Computed properties of Ti2Si2WC5 (P3m1)

This crystal was derived from Ti2Si2MoC5 (P3m1; itself made from SiC by substitution) by rearranging the Ti and Mo atoms into a pattern of space group P3m1, then replacing Mo by W.

r2SCAN: meta-GGA DFT (VASP), gave the structure
PBEsol: plane-wave DFT (GPAW), relaxed for itself
PET-OMat-S: machine-learned potential, relaxed for itself
vdW-DF3-opt1: plane-wave DFT (Quantum ESPRESSO), relaxed for itself

Computing times, on virtual CPUs of a shared Intel Xeon server
Method | k-points | One run
r2SCAN (VASP) | 11×11×2 | not given
PBEsol (GPAW) | 11×11×2 | not given
vdW-DF3-opt1 (Quantum ESPRESSO) | 11×11×2 | 4 min on 8 CPUs
rSCAN (Quantum ESPRESSO) | 11×11×2 | 7.1 min on 6 CPUs
HSE12s (VASP) | 6×6×1 | not given
HSE06 (VASP) | 6×6×1 | not given
PET-OMat-S | n/a | under 1 s on 1 CPU
One run is the wall time to compute the 10-atom cell from scratch, at fixed geometry with those k-points, plus any analysis of its bands, orbitals and charges, which differs between methods.

The formation energy's elemental references include diamond-cubic C. Optical values are for the mean permittivity over polarisations, from direct transitions, broadened by 0.1 eV or more, and lack excitons, local fields and phonons. They have a k-mesh of their own (16×16×4), which can leave them a few per cent off. Free electrons have Gaussian fillings of 0.2 eV here, and an assumed damping of 0.1 eV. In tests on known metals, the reflectance of orange or red light was typically 5 points off, but up to 30 in coloured ones such as copper and gold. In tests on known crystals, the index and extinction at 193 nm were typically 0.1 off, and at times 0.6. vdW-DF3-opt1 is a nonlocal van der Waals functional of the third generation, whose exchange and kernel were fitted together to molecular dimers. The density of states is a broadened average over interpolated bands, and can be 20% or more from the value at the Fermi level itself.

Property | r2SCAN | PBEsol | PET-OMat-S | vdW-DF3-opt1
Formation energy (eV/atom) | −0.040 | 0.098 | 0.053 | 0.033
Volume per atom (Å³) | 11.99 | 11.85 | 12.13 | 11.93
Reflectance at 589 nm (%) | 34.9 | 37.0 | n/a | n/a
Refractive index at 589 nm | 3.42 | 3.60 | n/a | n/a
Extinction coefficient at 193 nm | 1.60 | 2.01 | n/a | n/a
Bulk modulus (GPa) | n/a | n/a | 179 | n/a
Density of states at E_F (states/eV per atom) | 0.35 | 0.39 | n/a | 0.39

It has no band gap in r2SCAN, and the states at the Fermi level are mainly W d and Ti d.

At 0 K, PET-OMat-S finds no imaginary vibration in a supercell of 40 atoms.

The crystal is trigonal (P3m1). Its primitive cell in POSCAR format:
Ti2Si2WC5
1.0
3.1849 0 0
-1.5924 2.7582 0
0 0 13.6436
C Si Ti W
5 2 2 1
Direct
0 0 0.9401
0.6667 0.3333 0.3395
0.3333 0.6667 0.1567
0 0 0.5497
0.3333 0.6667 0.7599
0 0 0.7969
0.6667 0.3333 0.2023
0 0 0.3985
0.3333 0.6667 0.6022
0.3333 0.6667 0.0041